Relaxed structures: Mn5Co6Si

Films of Mn5Co6Si with (001) faces were cut to different thicknesses. Each has the bulk's composition, and bare surfaces. Indices refer to the conventional cell of the ordered crystal (Immm). The in-plane lattice was held at the bulk's, and all atoms relaxed.

The (001) surface of Mn5Co6Si (Immm), 5.9 Å film, spin-polarized, relaxed in PBEsol:
12
Lattice="5.6058 0 0 0 3.9545 0 0 0 16.9584" pbc="T T F"
Mn 2.803 0 6.44
Mn 0 0 6.463
Co 1.381 1.977 6.654
Co 4.225 1.977 6.654
Co 1.391 0 8.479
Co 4.215 0 8.479
Si 0 1.977 8.479
Mn 2.803 1.977 8.479
Co 1.381 1.977 10.305
Co 4.225 1.977 10.305
Mn 0 0 10.495
Mn 2.803 0 10.518

The (001) surface of Mn5Co6Si (Immm), 5.9 Å film, spin-polarized, relaxed in r2SCAN (doubtful):
12
Lattice="5.6566 0 0 0 3.9891 0 0 0 16.9584" pbc="T T F"
Mn 0 0 6.513
Mn 2.828 0 6.474
Co 1.383 1.995 6.465
Co 4.274 1.995 6.465
Co 1.389 0 8.479
Co 4.267 0 8.479
Si 0 1.995 8.479
Mn 2.828 1.995 8.479
Mn 0 0 10.446
Mn 2.828 0 10.484
Co 1.383 1.995 10.493
Co 4.274 1.995 10.493

The (001) surface of Mn5Co6Si (Immm), 11.9 Å film, spin-polarized, relaxed in PBEsol:
24
Lattice="5.6058 0 0 0 3.9545 0 0 0 22.8991" pbc="T T F"
Mn 2.803 0 6.442
Mn 0 0 6.468
Co 1.368 1.977 6.657
Co 4.238 1.977 6.657
Co 1.387 0 8.491
Co 4.219 0 8.491
Si 0 1.977 8.521
Mn 2.803 1.977 8.476
Mn 2.803 0 10.448
Mn 0 0 10.452
Co 1.395 1.977 10.461
Co 4.211 1.977 10.461
Co 1.408 0 12.438
Co 4.198 0 12.438
Mn 2.803 1.977 12.447
Mn 0 1.977 12.452
Mn 0 0 14.423
Si 2.803 0 14.378
Co 1.416 1.977 14.408
Co 4.19 1.977 14.408
Co 1.435 0 16.242
Co 4.171 0 16.242
Mn 2.803 1.977 16.431
Mn 0 1.977 16.457

The (001) surface of Mn5Co6Si (Immm), 11.9 Å film, spin-polarized, relaxed in r2SCAN:
24
Lattice="5.6566 0 0 0 3.9891 0 0 0 22.8991" pbc="T T F"
Co 1.382 1.995 6.434
Co 4.275 1.995 6.434
Mn 0 0 6.491
Mn 2.828 0 6.455
Mn 2.828 1.995 8.418
Co 1.388 0 8.454
Co 4.268 0 8.454
Si 0 1.995 8.466
Mn 0 0 10.45
Co 1.402 1.995 10.427
Co 4.254 1.995 10.427
Mn 2.828 0 10.455
Mn 0 1.995 12.444
Mn 2.828 1.995 12.45
Co 1.426 0 12.472
Co 4.23 0 12.472
Si 2.828 0 14.433
Co 1.44 1.995 14.445
Co 4.217 1.995 14.445
Mn 0 0 14.482
Mn 0 1.995 16.445
Mn 2.828 1.995 16.409
Co 1.446 0 16.465
Co 4.21 0 16.465

The (001) surface of Mn5Co6Si (Immm), 17.8 Å film, spin-polarized, relaxed in PBEsol:
36
Lattice="5.6058 0 0 0 3.9545 0 0 0 28.8398" pbc="T T F"
Mn 2.803 0 6.439
Mn 0 0 6.464
Co 1.366 1.977 6.662
Co 4.239 1.977 6.662
Co 1.387 0 8.493
Co 4.219 0 8.493
Si 0 1.977 8.525
Mn 2.803 1.977 8.474
Mn 2.803 0 10.447
Mn 0 0 10.457
Co 1.397 1.977 10.459
Co 4.208 1.977 10.459
Co 1.414 0 12.447
Co 4.192 0 12.447
Mn 0 1.977 12.445
Mn 2.803 1.977 12.443
Mn 0 0 14.42
Si 2.803 0 14.42
Co 1.42 1.977 14.42
Co 4.186 1.977 14.42
Co 1.414 0 16.393
Co 4.192 0 16.393
Mn 0 1.977 16.395
Mn 2.803 1.977 16.397
Mn 0 0 18.383
Mn 2.803 0 18.393
Co 1.397 1.977 18.381
Co 4.208 1.977 18.381
Co 1.387 0 20.347
Co 4.219 0 20.347
Si 0 1.977 20.315
Mn 2.803 1.977 20.366
Co 1.366 1.977 22.178
Co 4.239 1.977 22.178
Mn 0 0 22.376
Mn 2.803 0 22.401

The (001) surface of Mn5Co6Si (Immm), 17.8 Å film, spin-polarized, relaxed in r2SCAN:
36
Lattice="5.6566 0 0 0 3.9891 0 0 0 28.8398" pbc="T T F"
Mn 2.828 0 6.43
Co 1.381 1.995 6.407
Co 4.276 1.995 6.407
Mn 0 0 6.464
Co 1.387 0 8.429
Co 4.269 0 8.429
Si 0 1.995 8.442
Mn 2.828 1.995 8.394
Mn 0 0 10.426
Mn 2.828 0 10.427
Co 1.401 1.995 10.408
Co 4.256 1.995 10.408
Co 1.428 0 12.446
Co 4.229 0 12.446
Mn 0 1.995 12.424
Mn 2.828 1.995 12.428
Mn 0 0 14.42
Si 2.828 0 14.42
Co 1.438 1.995 14.42
Co 4.218 1.995 14.42
Co 1.428 0 16.394
Co 4.229 0 16.394
Mn 0 1.995 16.416
Mn 2.828 1.995 16.412
Mn 0 0 18.414
Mn 2.828 0 18.412
Co 1.401 1.995 18.432
Co 4.256 1.995 18.432
Co 1.387 0 20.411
Co 4.269 0 20.411
Si 0 1.995 20.398
Mn 2.828 1.995 20.446
Mn 0 0 22.376
Mn 2.828 0 22.41
Co 1.381 1.995 22.432
Co 4.276 1.995 22.432
